Relaxed structures: NaAs

The crystal structure of NaAs was changed from P212121 to zinc blende, NiAs type or P4/mmm. The composition was held, and the atoms and the lattice relaxed within each structure's symmetry.

NaAs (P212121), relaxed in PBEsol (VASP):
{"group": "P2_12_12_1", "cell": {"a": 5.912, "b": 6.177, "c": 10.457}, "sites": [["As", "4a", 0.1148, 0.0372, 0.5399], ["As", "4a", 0.1537, 0.6665, 0.1276], ["Na", "4a", 0.1123, 0.6017, 0.4222], ["Na", "4a", 0.1542, 0.8378, 0.7929]]}

NaAs (F-43m), unstable to distortion according to a learned potential, relaxed in PBEsol (VASP):
{"group": "F-43m", "cell": {"a": 6.46}, "sites": [["As", "4d", 0.25, 0.25, 0.75], ["Na", "4a", 0, 0, 0]]}
